Trigonal MgBi2ZrO6 from first principles

This crystal was built from CaLa2ZrO6 (R-3) by replacing La by Bi, then replacing Ca by Mg.

How was it computed?
Structure relaxed by r2SCAN in our DFT code. Also run on that structure: the hybrid HSE06 (our DFT code). Relaxed separately: PBEsol (our DFT code) and the machine-learned potential MACE-MPA-0.

Computing times, on virtual CPUs of a shared AMD EPYC server
Method | k-points | One run
r2SCAN (our DFT code) | 6×6×6 | 38 s on 1 CPU
PBEsol (our DFT code) | 6×6×6 | 30 s on 1 CPU
SCAN+rVV10 (VASP) | 6×6×6 | not given
r2SCAN (our DFT code, second run) | 6×6×6 | 22 s on 1 CPU
HSE06 (our DFT code) | 3×3×3 | 26 s on 1 CPU
DD-RSH-CAM (our DFT code) | 3×3×3 | 37 s on 1 CPU
MACE-MPA-0 | n/a | under 1 s on 1 CPU
One run is the wall time to compute the 10-atom cell from scratch, at fixed geometry with those k-points, plus any analysis of its bands, orbitals and charges, which differs between methods. One run of DD-RSH-CAM (our DFT code) leaves out the run for its permittivity.

Spin-orbit coupling is left out of the properties listed below, though the crystal holds Bi.

What does the calculation predict?
Property | r2SCAN | HSE06 | PBEsol | MACE-MPA-0
Band gap (eV) | 3.10 | 3.79 | 2.57 | n/a
Formation energy (eV/atom) | −2.268 | n/a | −2.161 | −2.250
Volume per atom (Å³) | 13.69 | n/a | 13.55 | 14.28
Mean static permittivity | 55.7 | n/a | 48.0 | n/a
Bulk modulus (GPa) | n/a | n/a | 95 | 90
Harmonic-mean electron mass (m_e) | 0.502 | n/a | 0.500 | n/a
Long-wavelength refractive index | 2.30 | n/a | 2.42 | n/a
Shear modulus (GPa) | n/a | n/a | 55 | 52

In r2SCAN the gap is nearly direct; the valence edge is mainly O p; the conduction edge is mainly Bi p.

What is known of its stability?
At 0 K, r2SCAN finds no imaginary vibration at the zone centre.

Where are the atoms?
The crystal is trigonal (R-3). Its primitive cell in extended XYZ format, in Å:
10
Lattice="2.8768 1.6609 4.7769 -2.8768 1.6609 4.7769 0 -3.3218 4.7769" pbc="T T T"
O -0.494 1.53 8.524
O 0.494 -1.53 5.807
O -1.078 -1.192 8.524
O 1.078 1.192 5.807
O 1.571 -0.337 8.524
O -1.571 0.337 5.807
Mg 0 0 0
Zr 0 0 7.165
Bi 0 0 4.054
Bi 0 0 10.277

Mg has 6 O at 2.13 Å; Zr has 6 O at 2.10 Å; Bi has 6 O at 2.38 to 2.41 Å.